Relaxed structures: CCl2OS

In CCl2OS, every Cl atom was replaced by F, Br or I. Each began in the structure of CCl2OS, and the atoms and the lattice relaxed within its symmetry.

CCl2OS (P21/c), relaxed in rVV10 (our DFT code):
{"group": "P2_1/c", "cell": {"a": 5.859, "b": 10.387, "c": 6.943, "beta": 97.68}, "sites": [["C", "4e", 0.0341, 0.1623, 0.2425], ["Cl", "4e", 0.2432, 0.0481, 0.3606], ["Cl", "4e", 0.4219, 0.7011, 0.4868], ["O", "4e", 0.0679, 0.2244, 0.7353], ["S", "4e", 0.2028, 0.5668, 0.3478]]}

CCl2OS (P21/c), relaxed in r2SCAN+D3(BJ) (our DFT code):
{"group": "P2_1/c", "cell": {"a": 5.86, "b": 10.515, "c": 6.995, "beta": 97.61}, "sites": [["C", "4e", 0.0348, 0.1616, 0.2424], ["Cl", "4e", 0.2381, 0.0492, 0.357], ["Cl", "4e", 0.4146, 0.7018, 0.4825], ["O", "4e", 0.0695, 0.2276, 0.7365], ["S", "4e", 0.2017, 0.5699, 0.3484]]}

CCl2OS (P21/c), relaxed in HSE06+D3(BJ) (our DFT code):
{"group": "P2_1/c", "cell": {"a": 6.013, "b": 10.369, "c": 7.145, "beta": 99.02}, "sites": [["C", "4e", 0.0433, 0.1548, 0.2295], ["Cl", "4e", 0.2401, 0.0453, 0.3509], ["Cl", "4e", 0.4031, 0.6951, 0.4828], ["O", "4e", 0.0818, 0.2356, 0.7051], ["S", "4e", 0.1993, 0.5641, 0.3391]]}

CCl2OS (P21/c), relaxed in vdW-DF2 (SIESTA):
{"group": "P2_1/c", "cell": {"a": 6.001, "b": 10.273, "c": 7.143, "beta": 97.34}, "sites": [["C", "4e", 0.035, 0.1614, 0.2397], ["Cl", "4e", 0.2469, 0.0462, 0.3616], ["Cl", "4e", 0.4222, 0.7022, 0.4873], ["O", "4e", 0.069, 0.2221, 0.7261], ["S", "4e", 0.2036, 0.5619, 0.3433]]}

CF2OS (P21/c), relaxed in r2SCAN+D3(BJ) (our DFT code):
{"group": "P2_1/c", "cell": {"a": 5.702, "b": 9.286, "c": 6.42, "beta": 115.62}, "sites": [["C", "4e", 0.0664, 0.166, 0.2704], ["F", "4e", 0.2205, 0.0558, 0.2715], ["F", "4e", 0.3663, 0.7482, 0.2677], ["O", "4e", 0.1356, 0.2121, 0.795], ["S", "4e", 0.2335, 0.5966, 0.2716]]}

CF2OS (P21/c), relaxed in HSE06+D3(BJ) (our DFT code):
{"group": "P2_1/c", "cell": {"a": 5.854, "b": 9.391, "c": 6.704, "beta": 116.02}, "sites": [["C", "4e", 0.0643, 0.1627, 0.2683], ["F", "4e", 0.2119, 0.0541, 0.2703], ["F", "4e", 0.3579, 0.7433, 0.2676], ["O", "4e", 0.1322, 0.2175, 0.791], ["S", "4e", 0.2289, 0.5948, 0.2722]]}

CF2OS (P21/c), relaxed in vdW-DF2 (SIESTA):
{"group": "P2_1/c", "cell": {"a": 5.694, "b": 9.201, "c": 6.496, "beta": 116.6}, "sites": [["C", "4e", 0.0726, 0.1673, 0.2652], ["F", "4e", 0.2365, 0.0485, 0.2725], ["F", "4e", 0.3725, 0.7405, 0.773], ["O", "4e", 0.1456, 0.2068, 0.7817], ["S", "4e", 0.2346, 0.5946, 0.2697]]}

CBr2OS (P21/c), relaxed in r2SCAN+D3(BJ) (our DFT code):
{"group": "P2_1/c", "cell": {"a": 6.047, "b": 10.83, "c": 7.399, "beta": 97.77}, "sites": [["Br", "4e", 0.2452, 0.0439, 0.3604], ["Br", "4e", 0.4275, 0.7045, 0.4941], ["C", "4e", 0.0266, 0.1645, 0.2365], ["O", "4e", 0.0604, 0.2283, 0.734], ["S", "4e", 0.1931, 0.5712, 0.3523]]}

CBr2OS (P21/c), relaxed in HSE06+D3(BJ) (our DFT code):
{"group": "P2_1/c", "cell": {"a": 6.105, "b": 10.773, "c": 7.392, "beta": 98.24}, "sites": [["Br", "4e", 0.2429, 0.0433, 0.3595], ["Br", "4e", 0.423, 0.7004, 0.494], ["C", "4e", 0.0288, 0.1606, 0.2331], ["O", "4e", 0.0626, 0.2323, 0.7236], ["S", "4e", 0.1944, 0.5677, 0.3493]]}

CBr2OS (P21/c), relaxed in vdW-DF2 (SIESTA):
{"group": "P2_1/c", "cell": {"a": 6.253, "b": 10.601, "c": 7.581, "beta": 96.76}, "sites": [["Br", "4e", 0.2474, 0.0466, 0.3679], ["Br", "4e", 0.4364, 0.706, 0.4955], ["C", "4e", 0.0191, 0.1667, 0.2366], ["O", "4e", 0.0468, 0.2197, 0.7305], ["S", "4e", 0.1947, 0.5642, 0.3503]]}

CI2OS (P21/c), relaxed in r2SCAN+D3(BJ) (our DFT code):
{"group": "P2_1/c", "cell": {"a": 6.12, "b": 11.403, "c": 8.41, "beta": 94.93}, "sites": [["C", "4e", 0.0065, 0.1779, 0.208], ["I", "4e", 0.2401, 0.0479, 0.3342], ["I", "4e", 0.4427, 0.7391, 0.5145], ["O", "4e", 0.0398, 0.2204, 0.7185], ["S", "4e", 0.1933, 0.5916, 0.3874]]}

CI2OS (P21/c), relaxed in HSE06+D3(BJ) (our DFT code):
{"group": "P2_1/c", "cell": {"a": 6.25, "b": 11.04, "c": 8.007, "beta": 95.94}, "sites": [["C", "4e", 0.011, 0.1672, 0.2196], ["I", "4e", 0.2448, 0.0437, 0.3534], ["I", "4e", 0.4403, 0.7177, 0.5024], ["O", "4e", 0.0407, 0.2278, 0.7141], ["S", "4e", 0.1954, 0.5739, 0.3618]]}

CI2OS (P21/c), relaxed in vdW-DF2 (SIESTA):
{"group": "P2_1/c", "cell": {"a": 6.575, "b": 10.852, "c": 8.492, "beta": 93.94}, "sites": [["C", "4e", 0.0078, 0.6735, 0.2821], ["I", "4e", 0.2431, 0.0548, 0.3668], ["I", "4e", 0.4538, 0.7174, 0.5051], ["O", "4e", 0.016, 0.2154, 0.7125], ["S", "4e", 0.1896, 0.5661, 0.3592]]}

CBr2OS (P21/c), held on the lattice of CCl2OS, relaxed in rVV10 (our DFT code):
{"group": "P2_1/c", "cell": {"a": 5.858, "b": 10.39, "c": 6.942, "beta": 97.66}, "sites": [["Br", "4e", 0.2534, 0.0388, 0.3689], ["Br", "4e", 0.45, 0.7067, 0.5095], ["C", "4e", 0.0196, 0.1648, 0.235], ["O", "4e", 0.0524, 0.222, 0.7332], ["S", "4e", 0.2028, 0.5643, 0.3595]]}

CBr2OS (P21/c), held on the lattice of CCl2OS, relaxed in r2SCAN+D3(BJ) (our DFT code):
{"group": "P2_1/c", "cell": {"a": 5.858, "b": 10.524, "c": 6.993, "beta": 97.56}, "sites": [["Br", "4e", 0.2498, 0.0403, 0.3652], ["Br", "4e", 0.4406, 0.7042, 0.5054], ["C", "4e", 0.024, 0.1636, 0.2359], ["O", "4e", 0.0577, 0.2258, 0.7335], ["S", "4e", 0.2002, 0.567, 0.3571]]}

CBr2OS (P21/c), held on the lattice of CCl2OS, relaxed in HSE06+D3(BJ) (our DFT code):
{"group": "P2_1/c", "cell": {"a": 6.011, "b": 10.381, "c": 7.143, "beta": 98.95}, "sites": [["Br", "4e", 0.2493, 0.0389, 0.3606], ["Br", "4e", 0.4308, 0.7009, 0.5021], ["C", "4e", 0.0311, 0.1593, 0.2273], ["O", "4e", 0.0673, 0.2302, 0.7111], ["S", "4e", 0.1992, 0.5634, 0.3498]]}

CBr2OS (P21/c), held on the lattice of CCl2OS, relaxed in vdW-DF2 (SIESTA):
{"group": "P2_1/c", "cell": {"a": 6.007, "b": 10.282, "c": 7.13, "beta": 97.38}, "sites": [["Br", "4e", 0.2527, 0.0368, 0.3692], ["Br", "4e", 0.4506, 0.7085, 0.5078], ["C", "4e", 0.0198, 0.163, 0.2327], ["O", "4e", 0.0526, 0.2202, 0.7256], ["S", "4e", 0.205, 0.5595, 0.3571]]}
